Relaxed structures: In8TeSeS6

One point defect at a time was put into In8TeSeS6: Se-on-S antisite (site 4 of 4); In vacancy (site 3 of 6). The perfect cell has 32 atoms. Its lattice was held, and the atoms relaxed.

A neutral Se-on-S antisite (site 4 of 4) in In8TeSeS6 (Cm), 32-atom cell, relaxed in PBE:
32
Lattice="0 8.167 0 -10.0617 0 0.1014 4.9182 0 10.7948" pbc="T T T"
In -4.356 0 1.211
In -9.38 4.084 1.244
In -9.452 0 1.37
In -4.442 4.084 1.365
S -7.868 2.017 1.737
S -2.85 2.071 1.684
S -2.85 6.096 1.684
S -7.868 6.15 1.737
Se -0.331 0 3.773
Te -0.201 4.084 3.822
Te -5.222 0 3.898
Se -5.37 4.084 3.859
In -2.122 1.969 4.142
In -2.122 6.198 4.142
In -7.154 2.103 4.195
In -7.154 6.064 4.195
In 1.829 2.011 6.745
In 1.829 6.156 6.745
In -3.202 2.037 6.801
In -3.202 6.13 6.801
S 0.256 0 7.124
Se 0.134 4.084 7.14
S -4.761 0 7.221
S -4.747 4.084 7.155
S 2.814 2.041 9.097
S 2.814 6.126 9.097
S -2.282 2.018 9.185
S -2.282 6.149 9.185
In -0.698 0 9.481
In -5.699 4.084 9.502
In -5.702 0 9.577
In -0.778 4.084 9.625

A neutral In vacancy (site 3 of 6) in In8TeSeS6 (Cm), 32-atom cell, relaxed in PBE:
31
Lattice="0 8.167 0 -10.0617 0 0.1014 4.9182 0 10.7948" pbc="T T T"
In -4.505 0 1.079
In -9.414 0 1.235
In -9.271 4.084 1.201
S -7.822 1.991 1.702
S -2.762 2.012 1.71
S -7.822 6.176 1.702
S -2.762 6.155 1.71
In -4.061 4.084 1.934
Se -0.26 0 3.685
Te -5.177 0 3.843
Se -5.52 4.084 4.017
Te -0.179 4.084 3.966
In -7.242 1.974 4.197
In -7.242 6.193 4.197
In -2.095 1.877 4.273
In -2.095 6.29 4.273
In 1.747 2.042 6.751
S 0.178 4.084 6.815
In 1.747 6.125 6.751
In -3.222 2.009 6.93
In -3.222 6.158 6.93
S -4.874 0 7.105
S 0.23 0 7.097
S -4.771 4.084 7.105
S 2.775 2.072 9.081
S 2.775 6.095 9.081
S -2.229 2.124 9.164
S -2.229 6.043 9.164
In -0.971 0 9.37
In -5.743 0 9.474
In -5.686 4.084 9.463
